Relaxed structures: CoSb2O3Br2

In a sheet of CoSb2O3Br2, one O atom in 12 (site 2 of 2) was replaced by F, S or Cl. All runs used one cell of 32 atoms, in which the atoms and the in-plane lattice relaxed.

F substituting for O (site 2 of 2) in a sheet of CoSb2O3Br2, 1 in 12, spin-polarized, not the ground state, relaxed in r2SCAN:
32
Lattice="5.706 -7.9969 0 4.8187 8.5609 0 0 0 19.0654" pbc="T T F"
Br 3.594 2.528 6.611
Br 8.864 2.665 6.611
Br 4.395 -1.653 7.268
Br 3.777 6.616 7.426
Sb 7.349 -3.839 7.985
Sb 1.834 0.589 7.954
Sb 7.098 0.836 7.985
Sb 6.907 4.404 7.954
O 6.638 -5.676 8.469
O 6.195 2.586 8.469
Co 4.847 -5.805 9.357
O 3.521 -4.297 9.37
O 3.244 0.882 9.37
Co 4.4 2.523 9.357
O 8.399 1.211 9.497
O 2.976 3.924 9.497
Co 5.051 -1.618 9.616
O 6.365 -3.086 9.699
O 0.98 -0.24 9.657
O 6.201 -0.018 9.699
O 5.969 5.138 9.657
Co 4.684 6.665 9.708
O 3.283 -1.713 10.517
F 8.473 -1.435 10.587
Sb 2.597 -3.543 11.045
Sb 2.405 0.033 11.045
Sb 7.651 -3.471 11.164
Sb 7.438 0.502 11.164
Br 5.753 -5.589 11.717
Br 5.325 2.405 11.717
Br 5.348 6.701 12.354
Br 5.862 -1.575 12.524

F substituting for O (site 2 of 2) in a sheet of CoSb2O3Br2, 1 in 12, spin-polarized, not the ground state, relaxed in PBEsol:
32
Lattice="5.6645 -7.9209 0 4.7855 8.4809 0 0 0 19.0654" pbc="T T F"
Br 3.564 2.494 6.643
Br 8.796 2.651 6.643
Br 4.267 -1.642 7.37
Br 3.714 6.553 7.503
Sb 1.818 0.558 7.942
Sb 6.853 4.389 7.942
Sb 7.29 -3.771 7.965
Sb 7.045 0.797 7.965
O 6.565 -5.62 8.459
O 6.127 2.558 8.459
Co 4.793 -5.743 9.31
Co 4.351 2.491 9.31
O 3.507 -4.273 9.372
O 3.23 0.892 9.372
O 8.371 1.207 9.47
O 2.987 3.885 9.47
O 6.325 -3.041 9.691
Co 5.023 -1.602 9.681
O 0.966 -0.255 9.662
O 6.164 -0.032 9.691
O 5.919 5.107 9.662
Co 4.68 6.604 9.741
O 3.279 -1.695 10.572
F 8.444 -1.418 10.617
Sb 2.581 -3.537 11.07
Sb 2.388 0.061 11.07
Sb 7.615 -3.462 11.158
Sb 7.402 0.525 11.158
Br 5.706 -5.562 11.633
Br 5.279 2.409 11.633
Br 5.327 6.639 12.328
Br 5.866 -1.557 12.486

F substituting for O (site 2 of 2) in a sheet of CoSb2O3Br2, 1 in 12, spin-polarized, not the ground state, relaxed in r2SCAN+rVV10:
32
Lattice="5.6606 -7.8998 0 4.7839 8.4595 0 0 0 19.0654" pbc="T T F"
Br 3.593 2.503 6.619
Br 8.823 2.633 6.619
Br 4.366 -1.632 7.279
Br 3.782 6.54 7.399
Sb 1.832 0.567 7.95
Sb 6.866 4.37 7.95
Sb 7.297 -3.762 7.978
Sb 7.052 0.799 7.978
O 6.606 -5.598 8.472
O 6.169 2.55 8.472
Co 4.826 -5.742 9.359
O 3.506 -4.235 9.374
O 3.233 0.864 9.374
Co 4.384 2.504 9.359
O 8.364 1.166 9.484
O 2.98 3.913 9.484
Co 4.995 -1.598 9.639
O 6.306 -3.061 9.703
O 0.954 -0.22 9.656
O 6.142 -0.004 9.703
O 5.908 5.059 9.656
Co 4.632 6.585 9.7
O 3.231 -1.693 10.53
F 8.391 -1.416 10.572
Sb 2.561 -3.525 11.055
Sb 2.369 0.057 11.055
Sb 7.602 -3.442 11.162
Sb 7.39 0.514 11.162
Br 5.672 -5.538 11.725
Br 5.247 2.392 11.725
Br 5.27 6.619 12.345
Br 5.798 -1.555 12.51

F substituting for O (site 2 of 2) in a sheet of CoSb2O3Br2, 1 in 12, spin-polarized, not the ground state, relaxed in HSE06:
32
Lattice="5.7126 -8.0646 0 4.818 8.629 0 0 0 19.0654" pbc="T T F"
Br 3.529 2.471 6.554
Br 8.794 2.752 6.554
Br 4.383 -1.669 7.324
Br 3.838 6.672 7.333
Sb 7.34 -3.903 8
Sb 1.837 0.609 7.952
Sb 7.085 0.868 8
Sb 6.913 4.422 7.952
O 6.599 -5.741 8.479
O 6.151 2.616 8.479
Co 4.828 -5.815 9.409
O 3.506 -4.331 9.369
O 3.226 0.883 9.369
O 8.441 1.249 9.415
Co 4.383 2.5 9.409
O 3.017 3.928 9.415
O 1.008 -0.28 9.647
O 5.994 5.218 9.647
Co 4.713 6.719 9.623
O 6.442 -3.134 9.7
Co 5.135 -1.629 9.679
O 6.273 0.007 9.7
F 8.639 -1.441 10.526
O 3.322 -1.726 10.572
Sb 2.584 -3.547 11.062
Sb 2.394 0.005 11.062
Sb 7.774 -3.517 11.164
Sb 7.557 0.53 11.164
Br 5.425 -5.851 11.801
Br 4.972 2.599 11.801
Br 5.463 6.759 12.413
Br 5.954 -1.585 12.47

S substituting for O (site 2 of 2) in a sheet of CoSb2O3Br2, 1 in 12, spin-polarized, not the ground state, relaxed in r2SCAN:
32
Lattice="5.7849 -7.9387 0 4.9033 8.5115 0 0 0 19.0654" pbc="T T F"
Br 3.573 2.457 6.55
Br 8.919 2.708 6.55
Br 4.446 -1.638 7.244
Br 3.891 6.581 7.343
Sb 1.867 0.565 7.94
Sb 7.021 4.407 7.94
Sb 7.382 -3.833 7.951
Sb 7.131 0.858 7.951
O 6.658 -5.671 8.457
O 6.215 2.608 8.457
Co 4.852 -5.781 9.327
O 3.57 -4.273 9.307
O 3.294 0.888 9.307
Co 4.407 2.524 9.327
O 8.491 1.218 9.383
O 2.988 3.893 9.383
O 6.452 -3.074 9.644
Co 5.142 -1.601 9.595
O 6.287 0.004 9.644
Co 4.832 6.631 9.558
O 1.059 -0.292 9.67
O 6.126 5.173 9.67
O 3.378 -1.695 10.486
Sb 2.681 -3.513 11.067
Sb 7.756 -3.489 11.14
Sb 2.491 0.038 11.067
Sb 7.539 0.556 11.14
S 9.084 -1.39 11.197
Br 5.423 -5.894 11.715
Br 4.963 2.697 11.715
Br 5.907 -1.56 12.444
Br 6.198 6.704 12.876

S substituting for O (site 2 of 2) in a sheet of CoSb2O3Br2, 1 in 12, spin-polarized, not the ground state, relaxed in PBEsol:
32
Lattice="5.7113 -7.8426 0 4.8404 8.4081 0 0 0 19.0654" pbc="T T F"
Br 3.517 2.418 6.556
Br 8.794 2.683 6.556
Br 4.336 -1.621 7.334
Br 3.77 6.497 7.404
Sb 7.288 -3.752 7.93
Sb 1.848 0.527 7.923
Sb 7.043 0.813 7.93
Sb 6.932 4.385 7.923
O 6.555 -5.602 8.427
O 6.117 2.574 8.427
Co 4.784 -5.706 9.276
O 3.538 -4.226 9.314
O 3.264 0.883 9.314
Co 4.344 2.488 9.276
O 8.415 1.203 9.365
O 2.982 3.849 9.365
O 6.372 -3.018 9.647
O 6.211 -0.015 9.647
Co 4.757 6.55 9.575
Co 5.087 -1.581 9.662
O 1.013 -0.292 9.67
O 6.015 5.11 9.67
O 3.34 -1.675 10.519
Sb 2.628 -3.504 11.09
Sb 7.684 -3.471 11.148
Sb 2.437 0.068 11.09
Sb 7.467 0.575 11.148
S 9.029 -1.37 11.224
Br 5.362 -5.792 11.651
Br 4.911 2.636 11.651
Br 5.862 -1.54 12.416
Br 1.306 -1.784 12.919

S substituting for O (site 2 of 2) in a sheet of CoSb2O3Br2, 1 in 12, spin-polarized, not the ground state, relaxed in r2SCAN+rVV10:
32
Lattice="5.7423 -7.8166 0 4.874 8.3856 0 0 0 19.0654" pbc="T T F"
Br 3.581 2.419 6.556
Br 8.891 2.678 6.556
Br 4.418 -1.611 7.241
Br 3.881 6.484 7.336
Sb 7.344 -3.742 7.938
Sb 1.87 0.532 7.934
Sb 7.1 0.82 7.938
Sb 6.988 4.37 7.934
O 6.634 -5.578 8.449
O 6.198 2.569 8.449
Co 4.839 -5.694 9.319
O 3.558 -4.192 9.311
O 3.287 0.863 9.311
Co 4.401 2.493 9.319
O 8.459 1.179 9.373
O 2.991 3.863 9.373
O 6.399 -3.029 9.637
Co 5.077 -1.576 9.606
O 6.237 0.01 9.637
Co 4.773 6.532 9.571
O 1.027 -0.27 9.672
O 6.064 5.078 9.672
O 3.32 -1.67 10.492
Sb 2.641 -3.489 11.077
Sb 7.697 -3.459 11.135
Sb 2.451 0.065 11.077
Sb 7.48 0.576 11.135
S 9.021 -1.365 11.238
Br 5.362 -5.822 11.722
Br 4.906 2.676 11.722
Br 5.828 -1.536 12.426
Br 6.154 6.606 12.893

S substituting for O (site 2 of 2) in a sheet of CoSb2O3Br2, 1 in 12, spin-polarized, not the ground state, relaxed in HSE06:
32
Lattice="5.8174 -8.0045 0 4.9286 8.5804 0 0 0 19.0654" pbc="T T F"
Br 3.557 2.481 6.545
Br 8.933 2.721 6.545
Br 4.478 -1.652 7.222
Br 3.902 6.634 7.314
Sb 1.882 0.596 7.946
Sb 7.065 4.416 7.946
Sb 7.43 -3.884 7.97
Sb 7.175 0.883 7.97
O 6.685 -5.718 8.447
O 6.238 2.627 8.447
Co 4.874 -5.827 9.349
O 3.577 -4.314 9.311
O 3.297 0.898 9.311
Co 4.425 2.542 9.349
O 8.519 1.235 9.401
O 2.987 3.915 9.401
Co 4.874 6.686 9.53
O 6.499 -3.102 9.648
Co 5.185 -1.614 9.575
O 6.333 0.006 9.648
O 1.087 -0.298 9.659
O 6.18 5.22 9.659
O 3.418 -1.709 10.498
Sb 2.696 -3.52 11.053
Sb 7.79 -3.496 11.144
Sb 2.506 0.015 11.053
Sb 7.574 0.536 11.144
S 9.113 -1.403 11.189
Br 5.464 -5.912 11.738
Br 5.003 2.689 11.738
Br 5.983 -1.571 12.46
Br 6.213 6.757 12.837

Cl substituting for O (site 2 of 2) in a sheet of CoSb2O3Br2, 1 in 12, spin-polarized, not the ground state, relaxed in r2SCAN:
32
Lattice="5.8859 -8.031 0 4.9939 8.6141 0 0 0 19.0654" pbc="T T F"
Br 3.629 2.56 6.604
Br 9.079 2.67 6.604
Br 4.65 -1.65 7.257
Br 3.907 6.657 7.498
Sb 1.901 0.599 7.93
Sb 7.151 4.436 7.93
Sb 7.508 -3.895 8.009
Sb 7.251 0.889 8.009
O 6.771 -5.745 8.408
O 6.321 2.649 8.408
Co 4.921 -5.871 9.24
Co 4.468 2.577 9.24
O 3.626 -4.327 9.281
O 3.346 0.904 9.281
O 8.504 1.344 9.528
O 2.916 3.817 9.528
Co 5.278 -1.616 9.611
Co 5.038 6.718 9.648
O 6.527 -3.141 9.712
O 1.125 -0.269 9.668
O 6.357 0.034 9.712
O 6.287 5.216 9.668
O 3.472 -1.713 10.43
Sb 2.8 -3.537 11.008
Sb 2.609 0.029 11.008
Cl 9.146 -1.409 11.05
Sb 7.72 -3.706 11.205
Sb 7.482 0.723 11.205
Br 5.778 -5.77 11.621
Br 5.331 2.568 11.621
Br 6 -1.577 12.464
Br 6.173 6.779 12.662

Cl substituting for O (site 2 of 2) in a sheet of CoSb2O3Br2, 1 in 12, spin-polarized, not the ground state, relaxed in PBEsol:
32
Lattice="5.8145 -7.9296 0 4.9337 8.5057 0 0 0 19.0654" pbc="T T F"
Br 3.586 2.522 6.627
Br 8.969 2.643 6.627
Br 4.491 -1.634 7.339
Br 9.566 -1.362 7.549
Sb 1.885 0.562 7.924
Sb 7.068 4.409 7.924
Sb 7.408 -3.81 7.975
Sb 7.158 0.841 7.975
O 6.667 -5.671 8.402
O 6.223 2.612 8.402
Co 4.851 -5.796 9.216
Co 4.404 2.542 9.216
O 3.606 -4.284 9.29
O 3.328 0.906 9.29
O 8.45 1.305 9.483
O 2.927 3.797 9.483
Co 4.946 6.632 9.621
O 6.456 -3.075 9.697
Co 5.212 -1.595 9.665
O 1.09 -0.281 9.67
O 6.291 0.008 9.697
O 6.188 5.163 9.67
O 3.439 -1.69 10.476
Sb 2.749 -3.52 11.04
Sb 2.557 0.055 11.04
Cl 9.107 -1.387 11.106
Sb 7.662 -3.665 11.189
Sb 7.427 0.724 11.189
Br 5.697 -5.704 11.557
Br 5.255 2.541 11.557
Br 5.981 -1.554 12.422
Br 6.148 6.696 12.729

Cl substituting for O (site 2 of 2) in a sheet of CoSb2O3Br2, 1 in 12, spin-polarized, not the ground state, relaxed in r2SCAN+rVV10:
32
Lattice="5.8421 -7.8922 0 4.9651 8.4714 0 0 0 19.0654" pbc="T T F"
Br 3.631 2.516 6.6
Br 9.044 2.635 6.6
Br 4.599 -1.62 7.264
Br 3.881 6.547 7.507
Sb 1.907 0.566 7.925
Sb 7.121 4.39 7.925
Sb 7.469 -3.786 7.992
Sb 7.221 0.84 7.992
O 6.741 -5.636 8.399
O 6.299 2.602 8.399
Co 4.912 -5.782 9.234
Co 4.465 2.551 9.234
O 3.619 -4.247 9.283
O 3.344 0.887 9.283
O 8.48 1.296 9.505
O 2.928 3.787 9.505
Co 5.214 -1.587 9.628
O 6.477 -3.093 9.704
O 1.1 -0.237 9.672
O 6.309 0.045 9.704
O 6.233 5.102 9.672
Co 4.994 6.606 9.679
O 3.419 -1.683 10.443
Sb 2.765 -3.511 11.023
Sb 2.574 0.064 11.023
Cl 9.083 -1.38 11.078
Sb 7.678 -3.658 11.196
Sb 7.442 0.736 11.196
Br 5.679 -5.704 11.631
Br 5.236 2.555 11.631
Br 5.927 -1.549 12.448
Br 6.124 6.667 12.672

Cl substituting for O (site 2 of 2) in a sheet of CoSb2O3Br2, 1 in 12, spin-polarized, not the ground state, relaxed in HSE06:
32
Lattice="5.8774 -8.0156 0 4.987 8.5978 0 0 0 19.0654" pbc="T T F"
Br 3.584 2.499 6.564
Br 9.02 2.717 6.564
Br 4.72 -1.642 7.281
Br 4.011 6.65 7.376
Sb 1.897 0.598 7.936
Sb 7.14 4.427 7.936
Sb 7.494 -3.884 8.004
Sb 7.239 0.883 8.004
O 6.737 -5.738 8.403
O 6.288 2.646 8.403
Co 4.903 -5.828 9.285
O 3.608 -4.325 9.283
O 3.328 0.906 9.283
Co 4.455 2.539 9.285
O 8.559 1.29 9.453
O 2.973 3.868 9.453
Co 5.03 6.705 9.581
O 6.533 -3.211 9.701
Co 5.322 -1.61 9.679
O 1.123 -0.263 9.67
O 6.355 0.111 9.701
O 6.278 5.2 9.67
O 3.452 -1.71 10.433
Sb 2.776 -3.52 11.03
Sb 2.587 0.017 11.03
Cl 9.239 -1.4 11.099
Sb 7.763 -3.751 11.199
Sb 7.52 0.78 11.199
Br 5.577 -5.765 11.689
Br 5.131 2.549 11.689
Br 5.934 -1.577 12.408
Br 6.249 6.77 12.755
